CaIr2In7 (I4/mmm)

The starting structure is a calculated one, made by putting other elements into a structure from the Materials Project or the Crystallography Open Database and relaxing it with the learned potential PET-OMat.

Method
The geometry is from r2SCAN (our DFT code, 500 eV cutoff) under symmetry constraints. Values from the hybrid HSE06 (our DFT code) and PBEsol (our DFT code) follow a separate relaxation.

Computing times, on virtual CPUs of a shared AMD EPYC server
Method | k-points | One run
r2SCAN (our DFT code) | 7×7×7 | 88 s on 1 CPU
PBEsol (our DFT code) | 7×7×7 | 74 s on 1 CPU
MS-PBEl (VASP) | 7×7×7 | not given
r2SCAN+rVV10+SOC (our DFT code) | 7×7×7 | 97 s on 2 CPUs
HSE12s (our DFT code) | 7×7×7 | 1.9 min on 12 CPUs
HSE06 (our DFT code) | 7×7×7 | 2.6 min on 12 CPUs
One run is the wall time to compute the 10-atom cell from scratch, at fixed geometry with those k-points, plus any analysis of its bands, orbitals and charges, which differs between methods.

HSE06 tends to make a metal's bands too wide and its moments too large, so a GGA is often nearer to measurement. The density of states is a broadened average over interpolated bands, and can be 20% or more from the value at the Fermi level itself.

Structure
data_CaIr2In7
_symmetry_space_group_name_H-M 'I4/mmm'
_symmetry_Int_Tables_number 139
_cell_length_a 4.588
_cell_length_b 4.588
_cell_length_c 21.64
_cell_angle_alpha 90
_cell_angle_beta 90
_cell_angle_gamma 90
loop_
_atom_site_label
_atom_site_fract_x
_atom_site_fract_y
_atom_site_fract_z
Ca1 0 0 0
In1 0 0 0.5
In2 0 0.5 0.25
In3 0 0.5 0.1076
Ir1 0 0 0.1742

Properties
Formation energy (eV/atom): r2SCAN gives −0.350, HSE06 gives −0.326, PBEsol gives −0.253
Volume per atom (Å³): r2SCAN gives 22.78, HSE06 gives 22.83, PBEsol gives 22.32
Bulk modulus (GPa): r2SCAN gives 77, HSE06 gives 74, PBEsol gives 77
Density of states at E_F (states/eV per atom): r2SCAN gives 0.52, HSE06 gives 0.47, PBEsol gives 0.54
Shear modulus (GPa): r2SCAN gives 31, HSE06 gives 31, PBEsol gives 31

It has no band gap in r2SCAN, and the states at the Fermi level are mainly In p and Ir d. It has none in HSE12s or HSE06 either.

Stability
At 0 K, PBEsol finds no imaginary vibration at the zone centre, though the machine-learned potential PET-OMat-S finds a vibration that is very soft or unstable.